Relaxed structures: Zr4C3N

The amount of B in Zr4C3N was varied, by putting it in place of one C atom (site 1 of 2) in cells of 32 and 16 atoms. In each cell the atoms and the lattice relaxed.

B substituting for C (site 1 of 2) in Zr4C3N (R-3m), 8.33% B, relaxed in PBE (VASP):
{"group": "R3m", "cell": {"a": 6.644, "c": 32.513}, "sites": [["B", "3a", 0, 0, 0.2511], ["C", "3a", 0, 0, 0.4997], ["C", "3a", 0, 0, 0.7485], ["C", "9b", 0.0003, 0.5001, 0.2516], ["C", "9b", 0.0009, 0.5005, 0.4996], ["C", "9b", 0.1668, 0.3336, 0.0816], ["N", "3a", 0, 0, 0.0006], ["N", "9b", 0.1677, 0.3354, 0.3339], ["Zr", "3a", 0, 0, 0.1253], ["Zr", "3a", 0, 0, 0.3757], ["Zr", "3a", 0, 0, 0.624], ["Zr", "3a", 0, 0, 0.8748], ["Zr", "9b", 0.0007, 0.5004, 0.3757], ["Zr", "9b", 0.0031, 0.5016, 0.6249], ["Zr", "9b", 0.1671, 0.3342, 0.4585], ["Zr", "9b", 0.1684, 0.3368, 0.2077]]}

B substituting for C (site 1 of 2) in Zr4C3N (R-3m), 16.7% B, relaxed in PBE (VASP):
16
Lattice="1.6602 2.8755 0 3.3203 0 0 0 -1.917 -21.8428" pbc="T T T"
N 1.66 0.958 -21.751
Zr 3.32 0 -20.385
C 1.66 -0.958 -19.111
Zr 1.66 0.958 -17.686
C 3.32 0 -16.358
Zr 1.66 -0.958 -15.009
C 1.66 0.958 -13.598
Zr 3.32 0 -12.334
N 1.66 -0.958 -10.941
Zr 1.66 0.958 -9.584
C 3.32 0 -8.3
Zr 3.32 1.917 -6.892
C 1.66 0.958 -5.541
Zr 3.32 0 -4.202
B 3.32 1.917 -2.704
Zr 1.66 0.958 -1.267
